Relaxed structures: Pt3NiAl4

In Pt3NiAl4, a fraction x of the Pt atoms was replaced by Cu. Every composition used one cell of 8 atoms with 3 of these sites, and the atoms and the lattice relaxed.

Pt3NiAl4 (P4/mmm), relaxed in r2SCAN (our DFT code):
{"group": "P4/mmm", "cell": {"a": 5.982, "c": 3.08}, "sites": [["Al", "4j", 0.2401, 0.2401, 0], ["Ni", "1b", 0, 0, 0.5], ["Pt", "1d", 0.5, 0.5, 0.5], ["Pt", "2e", 0, 0.5, 0.5]]}

Pt3NiAl4 (P4/mmm), relaxed in PBEsol (our DFT code):
{"group": "P4/mmm", "cell": {"a": 5.973, "c": 3.074}, "sites": [["Al", "4j", 0.2402, 0.2402, 0], ["Ni", "1b", 0, 0, 0.5], ["Pt", "1d", 0.5, 0.5, 0.5], ["Pt", "2e", 0, 0.5, 0.5]]}

Pt3NiAl4 (P4/mmm), relaxed in optB88-vdW (VASP):
{"group": "P4/mmm", "cell": {"a": 6.029, "c": 3.109}, "sites": [["Al", "4j", 0.2401, 0.2401, 0], ["Ni", "1b", 0, 0, 0.5], ["Pt", "1d", 0.5, 0.5, 0.5], ["Pt", "2e", 0, 0.5, 0.5]]}

Pt3NiAl4 (P4/mmm), relaxed in MS-B86bl (VASP):
{"group": "P4/mmm", "cell": {"a": 5.993, "c": 3.074}, "sites": [["Al", "4j", 0.2412, 0.2412, 0], ["Ni", "1b", 0, 0, 0.5], ["Pt", "1d", 0.5, 0.5, 0.5], ["Pt", "2e", 0, 0.5, 0.5]]}

Pt3NiAl4 (P4/mmm), relaxed in HSE06 (our DFT code):
{"group": "P4/mmm", "cell": {"a": 6.019, "c": 3.039}, "sites": [["Al", "4j", 0.2403, 0.2403, 0], ["Ni", "1b", 0, 0, 0.5], ["Pt", "1d", 0.5, 0.5, 0.5], ["Pt", "2e", 0, 0.5, 0.5]]}

CuPt2NiAl4 (Pmmm), relaxed in PBEsol (our DFT code):
{"group": "Pmmm", "cell": {"a": 2.996, "b": 5.914, "c": 6.011}, "sites": [["Al", "4u", 0, 0.236, 0.2448], ["Cu", "1d", 0.5, 0, 0.5], ["Ni", "1b", 0.5, 0, 0], ["Pt", "1f", 0.5, 0.5, 0], ["Pt", "1h", 0.5, 0.5, 0.5]]}

CuPt2NiAl4 (Pmmm), relaxed in optB88-vdW (VASP):
{"group": "Pmmm", "cell": {"a": 3.035, "b": 5.924, "c": 6.11}, "sites": [["Al", "4u", 0, 0.2363, 0.2442], ["Cu", "1d", 0.5, 0, 0.5], ["Ni", "1b", 0.5, 0, 0], ["Pt", "1f", 0.5, 0.5, 0], ["Pt", "1h", 0.5, 0.5, 0.5]]}

CuPt2NiAl4 (Pmmm), relaxed in MS-B86bl (VASP):
{"group": "Pmmm", "cell": {"a": 3.003, "b": 5.938, "c": 6.022}, "sites": [["Al", "4u", 0, 0.2374, 0.2449], ["Cu", "1d", 0.5, 0, 0.5], ["Ni", "1b", 0.5, 0, 0], ["Pt", "1f", 0.5, 0.5, 0], ["Pt", "1h", 0.5, 0.5, 0.5]]}

CuPt2NiAl4 (Pmmm), relaxed in HSE06 (our DFT code):
{"group": "Pmmm", "cell": {"a": 3.006, "b": 5.923, "c": 6.035}, "sites": [["Al", "4u", 0, 0.2375, 0.2433], ["Cu", "1d", 0.5, 0, 0.5], ["Ni", "1b", 0.5, 0, 0], ["Pt", "1f", 0.5, 0.5, 0], ["Pt", "1h", 0.5, 0.5, 0.5]]}

Cu2PtNiAl4 (P4/mmm), relaxed in r2SCAN (our DFT code):
{"group": "P4/mmm", "cell": {"a": 5.893, "c": 2.985}, "sites": [["Al", "4j", 0.2406, 0.2406, 0], ["Cu", "2e", 0, 0.5, 0.5], ["Ni", "1b", 0, 0, 0.5], ["Pt", "1d", 0.5, 0.5, 0.5]]}

Cu2PtNiAl4 (P4/mmm), relaxed in PBEsol (our DFT code):
{"group": "P4/mmm", "cell": {"a": 5.885, "c": 2.983}, "sites": [["Al", "4j", 0.2407, 0.2407, 0], ["Cu", "2e", 0, 0.5, 0.5], ["Ni", "1b", 0, 0, 0.5], ["Pt", "1d", 0.5, 0.5, 0.5]]}

Cu2PtNiAl4 (P4/mmm), relaxed in HSE06 (our DFT code):
{"group": "P4/mmm", "cell": {"a": 5.94, "c": 2.966}, "sites": [["Al", "4j", 0.2395, 0.2395, 0], ["Cu", "2e", 0, 0.5, 0.5], ["Ni", "1b", 0, 0, 0.5], ["Pt", "1d", 0.5, 0.5, 0.5]]}

Cu3NiAl4 (P4/mmm), relaxed in r2SCAN (our DFT code):
{"group": "P4/mmm", "cell": {"a": 5.842, "c": 2.945}, "sites": [["Al", "4j", 0.2442, 0.2442, 0], ["Cu", "1d", 0.5, 0.5, 0.5], ["Cu", "2e", 0, 0.5, 0.5], ["Ni", "1b", 0, 0, 0.5]]}

Cu3NiAl4 (P4/mmm), relaxed in PBEsol (our DFT code):
{"group": "P4/mmm", "cell": {"a": 5.841, "c": 2.938}, "sites": [["Al", "4j", 0.2444, 0.2444, 0], ["Cu", "1d", 0.5, 0.5, 0.5], ["Cu", "2e", 0, 0.5, 0.5], ["Ni", "1b", 0, 0, 0.5]]}

Cu3NiAl4 (P4/mmm), relaxed in optB88-vdW (VASP):
{"group": "P4/mmm", "cell": {"a": 5.9, "c": 2.972}, "sites": [["Al", "4j", 0.2439, 0.2439, 0], ["Cu", "1d", 0.5, 0.5, 0.5], ["Cu", "2e", 0, 0.5, 0.5], ["Ni", "1b", 0, 0, 0.5]]}

Cu3NiAl4 (P4/mmm), relaxed in MS-B86bl (VASP):
{"group": "P4/mmm", "cell": {"a": 5.871, "c": 2.949}, "sites": [["Al", "4j", 0.2443, 0.2443, 0], ["Cu", "1d", 0.5, 0.5, 0.5], ["Cu", "2e", 0, 0.5, 0.5], ["Ni", "1b", 0, 0, 0.5]]}

Cu3NiAl4 (P4/mmm), relaxed in HSE06 (our DFT code):
{"group": "P4/mmm", "cell": {"a": 5.883, "c": 2.949}, "sites": [["Al", "4j", 0.2425, 0.2425, 0], ["Cu", "1d", 0.5, 0.5, 0.5], ["Cu", "2e", 0, 0.5, 0.5], ["Ni", "1b", 0, 0, 0.5]]}
